Relaxed structures: LaYAl2O6

In LaYAl2O6, every Y atom was replaced by Sc, Lu or Bi. Each began in the structure of LaYAl2O6, and the atoms and the lattice relaxed within its symmetry.

LaLuAl2O6 (P-3m1), unstable to distortion according to a learned potential, relaxed in PBE (VASP):
{"group": "P-3m1", "cell": {"a": 3.559, "c": 11.434}, "sites": [["Al", "2d", "1/3", "2/3", 0.238], ["La", "1b", 0, 0, 0.5], ["Lu", "1a", 0, 0, 0], ["O", "2c", 0, 0, 0.2371], ["O", "2d", "1/3", "2/3", 0.0815], ["O", "2d", "1/3", "2/3", 0.3968]]}

LaBiAl2O6 (P-3m1), held on the lattice of LaYAl2O6, relaxed in PBE (VASP):
{"group": "P-3m1", "cell": {"a": 3.608, "c": 11.412}, "sites": [["Al", "2d", "1/3", "2/3", 0.25], ["Bi", "1a", 0, 0, 0], ["La", "1b", 0, 0, 0.5], ["O", "2c", 0, 0, 0.2506], ["O", "2d", "1/3", "2/3", 0.0949], ["O", "2d", "1/3", "2/3", 0.4047]]}
